Relaxed structures: SrTiO3

A uniaxial stress strained SrTiO3 along [111]. Positive strain is tensile. The atoms and the rest of the lattice relaxed, so that the only stress is the imposed one.

SrTiO3 (Pm-3m), +0.8% uniaxial strain along [111], relaxed in PBEsol (Quantum ESPRESSO):
{"group": "R-3m", "cell": {"a": 5.495, "c": 6.797}, "sites": [["O", "9e", 0, 0.5, 0], ["Sr", "3a", 0, 0, 0], ["Ti", "3b", 0, 0, 0.5]]}

SrTiO3 (Pm-3m), +0.8% uniaxial strain along [111], relaxed in PBE (VASP):
{"group": "R-3m", "cell": {"a": 5.565, "c": 6.884}, "sites": [["O", "9e", 0, 0.5, 0], ["Sr", "3a", 0, 0, 0], ["Ti", "3b", 0, 0, 0.5]]}

SrTiO3 (Pm-3m), +1.6% uniaxial strain along [111], relaxed in PBEsol (Quantum ESPRESSO):
{"group": "R-3m", "cell": {"a": 5.484, "c": 6.851}, "sites": [["O", "9e", 0, 0.5, 0], ["Sr", "3a", 0, 0, 0], ["Ti", "3b", 0, 0, 0.5]]}

SrTiO3 (Pm-3m), +1.6% uniaxial strain along [111], relaxed in PBE (VASP):
{"group": "R-3m", "cell": {"a": 5.555, "c": 6.938}, "sites": [["O", "9e", 0, 0.5, 0], ["Sr", "3a", 0, 0, 0], ["Ti", "3b", 0, 0, 0.5]]}

SrTiO3 (Pm-3m), +2.4% uniaxial strain along [111], relaxed in PBE (VASP):
{"group": "R-3m", "cell": {"a": 5.545, "c": 6.993}, "sites": [["O", "9e", 0, 0.5, 0], ["Sr", "3a", 0, 0, 0], ["Ti", "3b", 0, 0, 0.5]]}

SrTiO3 (Pm-3m), +2.4% uniaxial strain along [111], other dimensions held, relaxed in PBE (VASP):
{"group": "R-3m", "cell": {"a": 5.576, "c": 6.993}, "sites": [["O", "9e", 0, 0.5, 0], ["Sr", "3a", 0, 0, 0], ["Ti", "3b", 0, 0, 0.5]]}
